NbMo2S5Se (Cm)

The starting structure is that of MoS2 (R3m), with 1/6 of the S replaced by Se and 1/3 of the Mo replaced by Nb in one ordered arrangement.

The geometry is from r2SCAN+D3(BJ) (VASP, 450 eV cutoff) under symmetry constraints.

Computing times, on virtual CPUs of a shared Intel Xeon server
Method | k-points | One run
r2SCAN+D3(BJ) (VASP) | 10×10×10 | not given
r2SCAN+D3(BJ) (GPAW) | 10×10×10 | 32 min on 8 CPUs
One run is the wall time to compute the 9-atom cell from scratch, at fixed geometry with those k-points, plus any analysis of its bands, orbitals and charges, which differs between methods.

The formation energy's elemental references include the S8 molecule. The density of states is a broadened average over interpolated bands, and can be 20% or more from the value at the Fermi level itself. The k-mesh alone can make changes of about 3% in the density of states, so its trend here is hardly resolved.

data_NbMo2S5Se
_symmetry_space_group_name_H-M 'Cm'
_symmetry_Int_Tables_number 8
_cell_length_a 12.291
_cell_length_b 3.258
_cell_length_c 9.694
_cell_angle_alpha 90
_cell_angle_beta 120.24
_cell_angle_gamma 90
loop_
_atom_site_label
_atom_site_fract_x
_atom_site_fract_y
_atom_site_fract_z
S1 0.2253 0 0.1961
S2 0.0026 0 0.2526
S3 0.8908 0 0.5219
S4 0.6618 0 0.5757
S5 0.5562 0 0.8664
Se1 0.3238 0 0.9228
Nb1 0.3317 0 0.6602
Mo1 0.0042 0 0.0073
Mo2 0.6676 0 0.331

Property | r2SCAN+D3(BJ)
Formation energy (eV/atom) | −1.078
Volume per atom (Å³) | 18.63
Density of states at E_F (states/eV per atom) | 0.30

It has no band gap in r2SCAN+D3(BJ), and the states at the Fermi level are mainly Mo d and Nb d.